Zr6FeS2 (P-62m)

This crystal was built from Zr6FeTe2 (P-62m) by replacing Te by S.

VASP relaxed the cell in r2SCAN, with PBE PAW potentials (S, Fe, Zr_sv), a 450 eV cutoff, Gaussian smearing of 0.1 eV. A copy was also relaxed with PBEsol (VASP), the machine-learned potential MACE-MPA-0 and LAK (VASP).

Computing times, on virtual CPUs of a shared AMD EPYC server
Method | k-points | One run
r2SCAN (VASP) | 5×5×9 | not given
r2SCAN (GPAW) | 5×5×9 | 11 min on 8 CPUs
PBEsol (VASP) | 5×5×9 | not given
LAK (VASP) | 5×5×9 | not given
MACE-MPA-0 | n/a | under 1 s on 1 CPU
One run is the wall time to compute the 9-atom cell from scratch, at fixed geometry with those k-points, plus any analysis of its bands, orbitals and charges, which differs between methods.

The properties listed below are for a state with no moment on Fe. The formation energy's elemental references include the S8 molecule. The density of states is a broadened average over interpolated bands, and can be 20% or more from the value at the Fermi level itself.

The crystal is hexagonal (P-62m). Its primitive cell in POSCAR format:
Zr6FeS2
1.0
0 3.6779 6.3703
0 -7.3558 0
3.5119 0 0
Fe Zr S
1 6 2
Direct
0 0 0
0 0.2498 0.5
0.5812 0 0
0.7502 0.7502 0.5
0.2498 0 0.5
0.4188 0.4188 0
0 0.5812 0
0.6667 0.3333 0.5
0.3333 0.6667 0.5

At 0 K, MACE-MPA-0 finds no imaginary vibration in a supercell of 18 atoms.

Formation energy (eV/atom): r2SCAN gives −0.768, PBEsol gives −0.838, MACE-MPA-0 gives −0.716, LAK gives −0.602
Volume per atom (Å³): r2SCAN gives 18.28, PBEsol gives 17.68, MACE-MPA-0 gives 18.34, LAK gives 19.08
Bulk modulus (GPa): MACE-MPA-0 gives 151
Density of states within 0.4 eV of E_F (states/eV per atom): r2SCAN gives 0.75, PBEsol gives 0.81, LAK gives 0.74

It has no band gap in r2SCAN, and the states at the Fermi level are mainly Zr d and Fe d.